Relaxed structures from a DFT study of Fe on Ga's site in GaSb (F-43m)

They can include metastable forms and reference structures, such as a clean host or a free molecule. Learned potentials proposed many of the starting structures, and made any amorphous part.

A periodic cell (1 Fe, 63 Ga and 64 Sb atoms, net moment 5 μB), relaxed in r2SCAN+rVV10:
128
Lattice="-12.2093 0 12.2093 0 12.2093 12.2093 -12.2093 12.2093 0" pbc="T T T"
Ga -3.045 3.047 0.002
Ga -6.106 6.106 0.002
Ga -3.048 0 3.048
Ga -6.106 3.056 3.056
Ga -9.159 6.109 3.051
Ga -3.056 6.109 3.056
Ga -12.213 9.161 3.054
Ga -6.105 9.157 3.053
Sb -4.58 4.581 4.581
Sb -7.631 7.631 4.579
Sb -10.685 10.688 4.582
Sb -13.736 13.737 4.581
Ga -6.105 0.001 6.105
Ga -9.154 3.055 6.104
Ga -3.055 3.055 6.106
Ga -12.208 6.106 6.103
Ga -6.104 6.11 6.106
Ga -0.003 6.108 6.107
Ga -15.264 9.162 6.106
Ga -9.158 9.158 6.105
Ga -3.052 9.159 6.106
Ga -12.21 12.214 6.11
Ga -6.103 12.205 6.107
Ga -9.161 15.264 6.104
Sb -7.628 4.581 7.629
Sb -10.687 7.632 7.632
Sb -4.577 7.632 7.633
Sb -13.737 10.685 7.632
Sb -7.633 10.684 7.633
Sb -16.789 13.733 7.629
Sb -10.683 13.74 7.635
Sb -13.737 16.789 7.63
Ga -9.161 0 9.162
Ga -12.209 3.047 9.164
Ga -6.103 3.056 9.154
Ga -15.26 6.104 9.16
Ga -9.155 6.108 9.154
Ga -3.05 6.109 9.159
Ga -18.313 9.161 9.156
Ga -12.211 9.16 9.158
Ga -6.104 9.159 9.158
Ga -15.262 12.212 9.157
Ga -9.159 12.212 9.159
Ga -12.212 15.265 9.158
Ga -6.106 15.265 9.16
Ga -9.156 18.312 9.157
Sb -10.682 4.584 10.683
Sb -13.736 7.633 10.683
Sb -7.631 7.632 10.685
Sb -16.787 10.685 10.681
Sb -10.684 10.684 10.684
Sb -4.581 10.688 10.685
Sb -19.837 13.738 10.682
Sb -13.735 13.736 10.683
Sb -7.635 13.739 10.684
Sb -16.788 16.79 10.682
Sb -10.681 16.786 10.682
Sb -13.733 19.844 10.686
Ga -9.165 3.047 12.211
Ga -12.208 6.11 12.211
Ga -6.102 6.108 12.207
Ga -21.365 9.162 12.206
Ga -15.261 9.16 12.208
Ga -9.157 9.16 12.211
Ga -3.054 9.161 12.214
Ga -18.31 12.213 12.209
Ga -12.21 12.212 12.21
Ga -6.111 12.211 12.21
Ga -15.261 15.264 12.207
Ga -9.158 15.264 12.212
Ga -12.21 18.311 12.209
Fe -12.212 24.402 12.209
Sb -13.735 4.585 13.737
Sb -16.787 7.632 13.732
Sb -10.681 7.634 13.737
Sb -19.836 10.687 13.735
Sb -13.734 10.684 13.735
Sb -7.633 10.684 13.739
Sb -22.921 13.707 13.707
Sb -16.784 13.739 13.736
Sb -10.683 13.735 13.736
Sb -4.583 13.735 13.736
Sb -19.841 16.788 13.729
Sb -13.737 16.786 13.737
Sb -7.631 16.789 13.737
Sb -16.788 19.843 13.742
Sb -10.687 19.842 13.732
Sb -13.717 22.907 13.719
Ga -12.208 3.046 15.253
Ga -9.16 6.102 15.259
Ga -12.209 9.16 15.262
Ga -6.107 9.161 15.264
Ga -21.371 12.218 15.257
Ga -15.261 12.211 15.261
Ga -9.157 12.212 15.263
Ga -18.315 15.264 15.259
Ga -12.207 15.264 15.261
Ga -15.263 18.311 15.263
Sb -13.734 7.632 16.787
Sb -16.786 10.684 16.786
Sb -10.68 10.685 16.786
Sb -19.837 13.739 16.79
Sb -13.735 13.739 16.784
Sb -7.629 13.734 16.789
Sb -22.899 16.788 16.787
Sb -16.791 16.787 16.79
Sb -10.682 16.789 16.788
Sb -19.844 19.838 16.784
Sb -13.742 19.842 16.789
Sb -16.785 22.898 16.784
Ga -9.155 9.161 18.312
Ga -12.209 12.211 18.309
Ga -15.259 15.264 18.313
Ga -18.316 18.317 18.314
Sb -13.734 10.687 19.838
Sb -16.789 13.743 19.84
Sb -10.682 13.735 19.837
Sb -19.839 16.786 19.837
Sb -13.732 16.787 19.843
Sb -22.886 19.842 19.839
Sb -16.786 19.839 19.842
Sb -19.843 22.897 19.843
Ga -12.205 9.161 21.366
Ga -15.258 12.218 21.371
Sb -13.709 13.71 22.919
Sb -16.785 16.786 22.898
Sb -19.84 19.842 22.888
Sb -22.913 22.91 22.913

A periodic cell (GaSb), relaxed in HSE06:
{"group": "F-43m", "cell": {"a": 6.105}, "sites": [["Ga", "4c", 0.25, 0.25, 0.25], ["Sb", "4a", 0, 0, 0]]}

A periodic cell (1 Fe, 26 Ga and 27 Sb atoms, charge -1, net moment 4 μB), relaxed in HSE06:
54
Lattice="9.157 0 -9.157 0 9.157 -9.157 9.157 9.157 0" pbc="T T T"
Ga 12.184 12.187 -18.286
Ga 15.248 15.26 -18.278
Sb 10.636 10.654 -16.828
Sb 13.715 13.72 -16.792
Sb 16.766 16.785 -16.78
Ga 12.192 9.205 -15.283
Ga 9.178 12.194 -15.277
Ga 15.254 12.212 -15.255
Ga 12.208 15.252 -15.257
Ga 18.29 15.27 -15.263
Ga 15.259 18.3 -15.261
Sb 10.686 7.643 -13.753
Sb 7.627 10.69 -13.742
Sb 13.733 10.679 -13.737
Sb 10.673 13.727 -13.742
Sb 16.794 13.728 -13.73
Sb 13.734 16.788 -13.736
Ga 12.207 6.123 -12.207
Ga 9.157 9.156 -12.217
Ga 15.277 9.207 -12.189
Ga 6.116 12.22 -12.201
Ga 12.216 12.213 -12.215
Ga 18.298 12.2 -12.196
Ga 9.188 15.271 -12.201
Ga 15.263 15.255 -12.212
Ga 12.216 18.302 -12.208
Sb 10.692 4.577 -10.688
Sb 7.632 7.631 -10.682
Sb 13.748 7.639 -10.684
Sb 4.574 10.697 -10.685
Sb 10.685 10.686 -10.684
Sb 16.826 10.668 -10.651
Sb 13.752 13.724 -10.68
Sb 7.631 13.76 -10.674
Sb 10.71 16.788 -10.685
Ga 9.157 6.091 -9.156
Ga 6.096 9.157 -9.157
Ga 12.219 9.157 -9.153
Ga 9.158 12.217 -9.155
Ga 15.284 12.194 -9.18
Ga 12.225 15.261 -9.184
Fe 9.147 18.238 -9.165
Sb 7.624 4.577 -7.622
Sb 4.569 7.639 -7.625
Sb 10.681 7.631 -7.63
Sb 7.629 10.687 -7.629
Sb 13.742 10.696 -7.627
Sb 10.684 13.758 -7.635
Ga 3.048 3.064 -6.107
Ga 6.112 6.122 -6.099
Ga 9.158 9.157 -6.094
Sb 4.58 4.59 -4.575
Sb 7.631 7.643 -4.556
Sb 10.689 10.691 -4.571

A periodic cell (1 Fe, 26 Ga and 27 Sb atoms, charge -2, net moment 3 μB), relaxed in HSE06:
54
Lattice="9.157 0 -9.157 0 9.157 -9.157 9.157 9.157 0" pbc="T T T"
Ga 12.181 12.179 -18.266
Ga 15.286 15.284 -18.249
Sb 10.62 10.632 -16.851
Sb 13.727 13.727 -16.803
Sb 16.83 16.843 -16.826
Ga 12.177 9.213 -15.294
Ga 9.204 12.18 -15.29
Ga 12.216 15.243 -15.255
Ga 18.254 15.283 -15.283
Ga 15.28 18.264 -15.278
Ga 15.248 12.215 -15.247
Sb 10.681 7.632 -13.76
Sb 7.624 10.693 -13.754
Sb 13.734 10.662 -13.737
Sb 10.667 13.728 -13.744
Sb 16.801 13.729 -13.728
Sb 13.734 16.792 -13.735
Ga 12.206 6.126 -12.2
Ga 9.155 9.157 -12.227
Ga 15.293 9.217 -12.176
Ga 6.118 12.214 -12.196
Ga 12.222 12.215 -12.224
Ga 18.268 12.182 -12.18
Ga 15.256 15.246 -12.215
Ga 9.221 15.284 -12.184
Ga 12.192 18.264 -12.189
Sb 10.691 4.565 -10.691
Sb 7.63 7.627 -10.684
Sb 13.762 7.635 -10.678
Sb 4.561 10.692 -10.689
Sb 10.686 10.686 -10.688
Sb 13.742 13.729 -10.67
Sb 7.633 13.767 -10.68
Sb 16.849 10.639 -10.62
Sb 10.644 16.842 -10.64
Ga 9.158 6.081 -9.156
Ga 6.088 9.156 -9.158
Ga 12.226 9.157 -9.153
Ga 9.158 12.223 -9.155
Ga 15.288 12.183 -9.202
Ga 12.187 15.283 -9.216
Fe 9.154 18.282 -9.159
Sb 7.622 4.566 -7.622
Sb 4.555 7.633 -7.632
Sb 10.683 7.628 -7.628
Sb 7.626 10.687 -7.626
Sb 13.754 10.692 -7.623
Sb 10.682 13.766 -7.631
Ga 6.113 6.125 -6.106
Ga 9.16 9.158 -6.085
Ga 12.201 12.214 -6.112
Sb 4.58 4.589 -4.576
Sb 7.635 7.635 -4.55
Sb 10.691 10.693 -4.558

A periodic cell (1 Fe, 26 Ga and 27 Sb atoms, charge -3, net moment 2 μB), relaxed in HSE06:
54
Lattice="9.157 0 -9.157 0 9.157 -9.157 9.157 9.157 0" pbc="T T T"
Ga 12.189 12.186 -18.263
Ga 15.289 15.29 -18.249
Sb 10.64 10.641 -16.83
Sb 13.733 13.735 -16.796
Sb 16.833 16.859 -16.832
Ga 12.185 9.203 -15.285
Ga 9.206 12.185 -15.282
Ga 15.244 12.205 -15.254
Ga 12.209 15.246 -15.259
Ga 18.245 15.284 -15.294
Ga 15.278 18.268 -15.28
Sb 10.68 7.631 -13.759
Sb 7.628 10.694 -13.748
Sb 13.739 10.665 -13.731
Sb 10.673 13.733 -13.737
Sb 16.801 13.732 -13.733
Sb 13.734 16.799 -13.735
Ga 12.203 6.116 -12.205
Ga 9.154 9.151 -12.226
Ga 15.288 9.201 -12.181
Ga 6.121 12.22 -12.193
Ga 12.215 12.204 -12.225
Ga 18.258 12.176 -12.188
Ga 15.251 15.242 -12.219
Ga 9.221 15.289 -12.181
Ga 12.192 18.269 -12.191
Sb 10.693 4.559 -10.691
Sb 7.632 7.628 -10.681
Sb 13.763 7.629 -10.676
Sb 4.567 10.695 -10.684
Sb 10.688 10.687 -10.681
Sb 13.736 13.732 -10.67
Sb 7.642 13.777 -10.671
Sb 16.841 10.632 -10.63
Sb 10.638 16.858 -10.637
Ga 9.153 6.072 -9.16
Fe 0.006 9.156 -9.151
Ga 6.089 9.152 -9.158
Ga 12.223 9.15 -9.158
Ga 9.156 12.22 -9.157
Ga 15.281 12.176 -9.213
Ga 12.176 15.285 -9.224
Sb 7.622 4.559 -7.621
Sb 4.556 7.631 -7.632
Sb 10.682 7.627 -7.631
Sb 7.632 10.687 -7.624
Sb 13.755 10.692 -7.625
Sb 10.683 13.774 -7.631
Ga 6.109 6.116 -6.109
Ga 9.156 9.151 -6.089
Ga 12.195 12.21 -6.119
Sb 4.583 4.585 -4.574
Sb 10.69 10.692 -4.558
Sb 7.638 7.63 -4.55

A periodic cell (1 Fe, 26 Ga and 27 Sb atoms, net moment 3 μB), relaxed in HSE06:
54
Lattice="9.157 0 -9.157 0 9.157 -9.157 9.157 9.157 0" pbc="T T T"
Ga 12.186 12.198 -18.285
Ga 15.246 15.26 -18.293
Sb 10.636 10.642 -16.826
Sb 13.716 13.721 -16.786
Sb 16.777 16.758 -16.785
Ga 9.15 6.111 -15.253
Ga 12.195 9.209 -15.278
Ga 9.176 12.207 -15.277
Ga 15.256 12.217 -15.258
Sb 10.692 7.639 -13.747
Sb 7.638 10.683 -13.738
Sb 13.732 10.682 -13.738
Sb 10.681 13.727 -13.745
Sb 16.786 13.729 -13.728
Sb 13.734 16.789 -13.736
Ga 9.143 3.058 -12.197
Ga 6.106 6.114 -12.208
Ga 12.21 6.123 -12.205
Ga 9.163 9.156 -12.211
Ga 15.272 9.211 -12.196
Ga 12.213 12.217 -12.214
Ga 9.171 15.268 -12.212
Sb 10.691 4.573 -10.684
Sb 7.634 7.632 -10.678
Sb 13.748 7.636 -10.688
Sb 4.577 10.691 -10.675
Sb 10.686 10.684 -10.682
Sb 16.825 10.656 -10.654
Sb 7.629 13.743 -10.678
Sb 13.75 13.723 -10.686
Sb 10.7 16.76 -10.68
Ga 3.071 6.104 -9.168
Ga 9.157 6.097 -9.156
Ga 6.098 9.156 -9.152
Ga 12.216 9.157 -9.158
Ga 9.158 12.216 -9.155
Ga 15.282 12.207 -9.181
Fe 9.145 18.249 -9.166
Sb 7.626 4.573 -7.627
Sb 4.571 7.634 -7.619
Sb 10.678 7.632 -7.634
Sb 7.627 10.684 -7.63
Sb 13.739 10.69 -7.637
Sb 10.688 13.74 -7.631
Ga 6.113 0.015 -6.114
Ga 3.053 3.062 -6.101
Ga 6.11 6.121 -6.1
Ga 12.207 6.112 -6.105
Ga 9.152 9.158 -6.099
Sb 4.58 4.584 -4.575
Sb 7.625 7.64 -4.561
Sb 10.678 10.684 -4.574
Ga 6.111 3.062 -3.05
Ga 3.048 0.016 -3.041

A periodic cell (GaSb), relaxed in DD-RSH-CAM:
{"group": "F-43m", "cell": {"a": 6.105}, "sites": [["Ga", "4c", 0.25, 0.25, 0.25], ["Sb", "4a", 0, 0, 0]]}

A periodic cell (1 Fe, 26 Ga and 27 Sb atoms, charge -1, net moment 4 μB), relaxed in DD-RSH-CAM:
54
Lattice="9.157 0 -9.157 0 9.157 -9.157 9.157 9.157 0" pbc="T T T"
Ga 12.19 12.193 -18.291
Ga 15.242 15.252 -18.278
Sb 10.656 10.677 -16.806
Sb 13.713 13.719 -16.788
Sb 16.741 16.763 -16.753
Ga 12.197 9.202 -15.276
Ga 9.175 12.201 -15.27
Ga 15.256 12.212 -15.256
Ga 12.206 15.254 -15.258
Ga 18.29 15.263 -15.255
Ga 15.251 18.302 -15.252
Sb 10.686 7.641 -13.751
Sb 7.626 10.692 -13.74
Sb 13.733 10.682 -13.737
Sb 10.677 13.727 -13.742
Sb 16.791 13.728 -13.73
Sb 13.734 16.784 -13.736
Ga 12.209 6.123 -12.208
Ga 9.157 9.156 -12.218
Ga 15.271 9.205 -12.195
Ga 6.116 12.221 -12.201
Ga 12.214 12.212 -12.214
Ga 18.301 12.207 -12.204
Ga 9.187 15.264 -12.208
Ga 15.264 15.256 -12.211
Ga 12.224 18.303 -12.217
Sb 10.693 4.579 -10.69
Sb 7.633 7.632 -10.681
Sb 13.749 7.639 -10.684
Sb 4.576 10.697 -10.686
Sb 10.684 10.685 -10.683
Sb 16.806 10.693 -10.673
Sb 13.753 13.723 -10.685
Sb 7.631 13.759 -10.675
Sb 10.736 16.766 -10.712
Ga 9.157 6.09 -9.155
Ga 6.096 9.156 -9.157
Ga 12.219 9.157 -9.153
Ga 9.159 12.217 -9.155
Ga 15.277 12.2 -9.176
Ga 12.232 15.254 -9.183
Fe 9.146 18.236 -9.165
Sb 7.622 4.579 -7.621
Sb 4.569 7.638 -7.624
Sb 10.68 7.632 -7.631
Sb 7.63 10.686 -7.63
Sb 13.74 10.696 -7.626
Sb 10.684 13.758 -7.634
Ga 3.048 3.065 -6.108
Ga 6.11 6.123 -6.098
Ga 9.158 9.157 -6.093
Sb 4.58 4.59 -4.575
Sb 7.631 7.642 -4.557
Sb 10.69 10.693 -4.574

A periodic cell (1 Fe, 26 Ga and 27 Sb atoms, charge -2, net moment 3 μB), relaxed in DD-RSH-CAM:
54
Lattice="9.157 0 -9.157 0 9.157 -9.157 9.157 9.157 0" pbc="T T T"
Ga 12.203 12.216 -18.283
Ga 15.272 15.255 -18.284
Sb 10.675 10.708 -16.794
Sb 13.735 13.746 -16.788
Sb 16.783 16.782 -16.776
Ga 12.19 9.192 -15.281
Ga 9.183 12.214 -15.266
Ga 12.21 15.262 -15.255
Ga 15.272 18.291 -15.265
Sb 10.684 7.634 -13.764
Sb 7.64 10.692 -13.745
Sb 13.732 10.676 -13.738
Sb 10.676 13.744 -13.733
Sb 16.798 13.742 -13.74
Sb 13.736 16.808 -13.731
Ga 12.212 6.129 -12.209
Ga 9.158 9.142 -12.223
Ga 15.278 9.205 -12.192
Ga 6.099 12.198 -12.211
Ga 12.211 12.201 -12.216
Ga 18.286 12.212 -12.208
Ga 15.257 15.247 -12.217
Ga 9.18 15.255 -12.196
Ga 12.204 18.293 -12.195
Sb 10.694 4.579 -10.69
Sb 7.634 7.635 -10.683
Sb 13.765 7.638 -10.677
Sb 4.566 10.693 -10.668
Sb 10.686 10.678 -10.686
Sb 16.796 10.709 -10.671
Sb 7.63 13.732 -10.679
Sb 13.73 13.745 -10.677
Sb 10.69 16.783 -10.687
Ga 9.155 6.095 -9.16
Ga 6.094 9.143 -9.156
Ga 12.218 9.153 -9.16
Ga 9.16 12.191 -9.154
Ga 15.261 12.215 -9.187
Ga 12.194 15.245 -9.184
Fe 9.155 18.292 -9.156
Sb 7.622 4.58 -7.623
Sb 4.549 7.637 -7.633
Sb 10.683 7.635 -7.631
Sb 7.63 10.68 -7.627
Sb 13.756 10.682 -7.635
Sb 10.696 13.729 -7.622
Ga 6.102 6.13 -6.105
Ga 9.155 9.154 -6.095
Ga 6.097 12.2 -6.102
Ga 12.218 12.188 -6.1
Ga 9.133 15.242 -6.12
Sb 4.58 4.587 -4.578
Sb 7.634 7.639 -4.55
Sb 10.684 10.684 -4.56

A periodic cell (1 Fe, 26 Ga and 27 Sb atoms, charge -3, net moment 2 μB), relaxed in DD-RSH-CAM:
54
Lattice="9.157 0 -9.157 0 9.157 -9.157 9.157 9.157 0" pbc="T T T"
Ga 12.227 12.215 -18.286
Ga 15.286 15.261 -18.285
Sb 10.697 10.736 -16.77
Sb 13.751 13.758 -16.785
Sb 16.838 16.79 -16.831
Ga 12.189 9.176 -15.278
Ga 15.246 12.196 -15.257
Ga 12.215 15.257 -15.254
Ga 15.286 18.248 -15.298
Ga 9.185 12.215 -15.239
Sb 7.626 10.685 -13.753
Sb 16.792 13.752 -13.75
Sb 10.678 7.633 -13.745
Sb 13.74 10.652 -13.73
Sb 10.685 13.759 -13.715
Sb 13.737 16.821 -13.734
Ga 12.203 6.113 -12.197
Ga 9.152 9.155 -12.221
Ga 15.283 9.168 -12.19
Ga 12.214 12.196 -12.221
Ga 18.281 12.203 -12.226
Ga 9.18 15.258 -12.188
Ga 15.248 15.253 -12.225
Ga 12.175 18.248 -12.183
Sb 10.687 4.561 -10.687
Sb 7.636 7.628 -10.681
Sb 13.755 7.639 -10.669
Sb 4.561 10.684 -10.685
Sb 10.684 10.685 -10.679
Sb 16.788 10.72 -10.687
Sb 7.631 13.736 -10.684
Sb 13.723 13.755 -10.68
Sb 10.632 16.791 -10.64
Ga 9.154 6.073 -9.158
Ga 6.095 9.152 -9.163
Ga 12.217 9.153 -9.15
Ga 9.159 12.212 -9.153
Ga 15.248 12.201 -9.191
Ga 12.176 15.258 -9.191
Fe 9.168 0.053 -9.144
Sb 7.63 4.56 -7.624
Sb 4.562 7.638 -7.639
Sb 10.677 7.63 -7.63
Sb 7.632 10.684 -7.627
Sb 13.76 10.69 -7.625
Sb 10.692 13.745 -7.617
Ga 6.109 6.111 -6.119
Ga 9.16 9.153 -6.092
Ga 12.212 12.191 -6.106
Ga 9.126 15.258 -6.131
Sb 4.581 4.6 -4.575
Sb 7.639 7.63 -4.565
Sb 10.691 10.691 -4.556
Ga 6.098 3.04 -3.056

A periodic cell (1 Fe, 26 Ga and 27 Sb atoms, net moment 3 μB), relaxed in DD-RSH-CAM:
54
Lattice="9.157 0 -9.157 0 9.157 -9.157 9.157 9.157 0" pbc="T T T"
Ga 12.192 12.204 -18.287
Ga 15.241 15.254 -18.29
Sb 10.657 10.668 -16.804
Sb 13.714 13.72 -16.783
Sb 16.748 16.738 -16.753
Ga 12.2 9.207 -15.271
Ga 9.176 12.213 -15.27
Ga 15.257 12.218 -15.259
Ga 9.148 6.104 -15.247
Sb 10.692 7.636 -13.746
Sb 7.636 10.684 -13.737
Sb 13.732 10.686 -13.738
Sb 10.684 13.727 -13.746
Sb 16.783 13.728 -13.727
Sb 13.734 16.787 -13.736
Ga 9.143 3.064 -12.203
Ga 6.106 6.117 -12.209
Ga 12.212 6.123 -12.205
Ga 9.162 9.157 -12.213
Ga 15.267 9.21 -12.202
Ga 12.212 12.218 -12.212
Ga 9.174 15.262 -12.217
Sb 10.692 4.573 -10.686
Sb 7.635 7.631 -10.678
Sb 13.75 7.635 -10.687
Sb 4.577 10.691 -10.678
Sb 10.685 10.683 -10.681
Sb 16.803 10.684 -10.676
Sb 7.628 13.744 -10.68
Sb 13.752 13.723 -10.69
Sb 10.73 16.74 -10.711
Ga 3.076 6.097 -9.171
Ga 9.157 6.096 -9.156
Ga 6.097 9.157 -9.153
Ga 12.217 9.158 -9.158
Ga 9.158 12.219 -9.155
Ga 15.275 12.212 -9.18
Fe 9.145 18.244 -9.166
Sb 7.624 4.573 -7.625
Sb 4.569 7.632 -7.62
Sb 10.677 7.632 -7.634
Sb 7.628 10.683 -7.631
Sb 13.739 10.69 -7.635
Sb 10.689 13.74 -7.63
Ga 6.104 0.012 -6.104
Ga 3.053 3.061 -6.102
Ga 6.109 6.122 -6.1
Ga 12.207 6.114 -6.104
Ga 9.152 9.158 -6.098
Sb 4.58 4.583 -4.575
Sb 7.625 7.637 -4.561
Sb 10.68 10.685 -4.574
Ga 3.057 0.014 -3.05
Ga 6.111 3.062 -3.05
